Computed properties of MgRh3In2 (P4/mmm)

The starting structure is a calculated one from the Alexandria database (agm003439335).

VASP relaxed the cell in r2SCAN, with PBE PAW potentials (Mg, Rh_pv, In_d), a 450 eV cutoff, Gaussian smearing of 0.1 eV. That geometry also served for the hybrid HSE06 (VASP). A copy was also relaxed with PBEsol (VASP) and the machine-learned potential PET-MAD-S 1.6.

Computing times, on virtual CPUs of a shared Intel Xeon server
Method | k-points | One run
r2SCAN (VASP) | 13×13×4 | not given
r2SCAN (GPAW) | 13×13×4 | 3.5 min on 4 CPUs
PBEsol (VASP) | 13×13×4 | not given
TM (VASP) | 13×13×4 | not given
HSE06 (VASP) | 12×12×4 | not given
PET-MAD-S 1.6 | n/a | under 1 s on 1 CPU
One run is the wall time to compute the 6-atom cell from scratch, at fixed geometry with those k-points, plus any analysis of its bands, orbitals and charges, which differs between methods. HSE06 (VASP) takes its exact exchange from every second k-point along each axis.

HSE06 tends to make a metal's bands too wide and its moments too large, so a GGA is often nearer to measurement. The density of states is a broadened average over interpolated bands, and can be 20% or more from the value at the Fermi level itself.

data_MgRh3In2
_symmetry_space_group_name_H-M 'P4/mmm'
_symmetry_Int_Tables_number 123
_cell_length_a 3.18
_cell_length_b 3.18
_cell_length_c 9.449
_cell_angle_alpha 90
_cell_angle_beta 90
_cell_angle_gamma 90
loop_
_atom_site_label
_atom_site_fract_x
_atom_site_fract_y
_atom_site_fract_z
Mg1 0 0 0
Rh1 0.5 0.5 0.5
Rh2 0.5 0.5 0.1626
In1 0 0 0.3267

Property | r2SCAN | HSE06 | PBEsol | PET-MAD-S 1.6
Formation energy (eV/atom) | −0.559 | n/a | −0.477 | −0.549
Volume per atom (Å³) | 15.93 | n/a | 15.70 | 15.88
Bulk modulus (GPa) | n/a | n/a | 158 | 133
Density of states at E_F (states/eV per atom) | 0.24 | 0.15 | 0.24 | n/a
Shear modulus (GPa) | n/a | n/a | 78 | 75
Debye temperature from elasticity (K) | n/a | n/a | 372 | 364
Highest phonon at Γ (cm⁻¹) | n/a | n/a | 315 | 307

It has no band gap in r2SCAN, and the states at the Fermi level are mainly Rh d. It has none in HSE06 either.

At 0 K, PBEsol finds no imaginary vibration at the zone centre.